Relaxed structures: Hf4NiP

Films of Hf4NiP with (101) faces were cut to different thicknesses. Each has the bulk's composition, and bare surfaces. Indices refer to the conventional cell of the ordered crystal (P4/mcc). The in-plane lattice was held at the bulk's, and all atoms relaxed.

Hf4NiP (P4/mcc), relaxed in PBEsol (GPAW):
{"group": "P4/mcc", "cell": {"a": 6.34, "c": 5.207}, "sites": [["Hf", "8m", 0.1585, 0.3376, 0], ["Ni", "2a", 0, 0, 0.25], ["P", "2c", 0.5, 0.5, 0.25]]}

The (101) surface of Hf4NiP (P4/mcc), 4.0 Å film, relaxed in PBEsol (GPAW):
12
Lattice="6.3403 0 0 0 8.2045 0 0 0 15.7417" pbc="T T F"
P 3.192 1.753 6.582
Hf 5.296 3.393 6.669
Hf 2.326 7.335 6.688
Ni 6.332 5.865 6.974
Hf 2.13 4.118 7.219
Hf 5.198 0.064 7.425
Hf 1.142 1.531 8.317
Hf 4.211 5.682 8.523
Ni 0.008 3.934 8.767
Hf 4.015 2.464 9.054
Hf 1.044 6.406 9.073
P 3.148 8.047 9.16

The (101) surface of Hf4NiP (P4/mcc), 6.0 Å film, relaxed in PBEsol (GPAW):
18
Lattice="6.3403 0 0 0 8.2045 0 0 0 17.7485" pbc="T T F"
Hf 2.2 7.394 6.623
P 3.188 1.817 6.676
Hf 5.278 3.438 6.655
Ni 0.092 5.777 6.914
Hf 2.09 4.169 7.239
Hf 5.281 8.181 7.288
Hf 1.013 1.549 8.514
Hf 4.191 5.709 8.56
Ni 6.339 4.073 8.874
P 3.164 8.176 8.874
Hf 4.191 2.438 9.189
Hf 1.013 6.597 9.235
Hf 2.09 3.978 10.51
Hf 5.281 8.17 10.46
Ni 0.092 2.37 10.835
Hf 2.2 0.753 11.125
Hf 5.278 4.708 11.094
P 3.188 6.33 11.073

The (101) surface of Hf4NiP (P4/mcc), 8.0 Å film, relaxed in PBEsol (GPAW):
24
Lattice="6.3403 0 0 0 8.2045 0 0 0 19.7553" pbc="T T F"
Hf 2.23 7.404 6.637
P 3.184 1.812 6.703
Hf 5.26 3.425 6.66
Ni 0.058 5.788 6.897
Hf 5.251 0.006 7.285
Hf 2.067 4.159 7.278
Hf 1.014 1.547 8.471
Hf 4.19 5.704 8.518
Ni 6.326 4.011 8.836
P 3.175 8.195 8.922
Hf 4.189 2.447 9.237
Hf 1.004 6.559 9.183
Hf 2.152 4.047 10.518
Hf 5.337 8.14 10.572
P 3.165 6.503 10.833
Ni 0.014 2.484 10.919
Hf 2.151 0.791 11.237
Hf 5.327 4.948 11.285
Hf 4.273 2.336 12.477
Hf 1.089 6.488 12.47
Ni 6.283 0.707 12.859
Hf 1.081 3.069 13.095
P 3.156 4.682 13.052
Hf 4.11 7.295 13.119
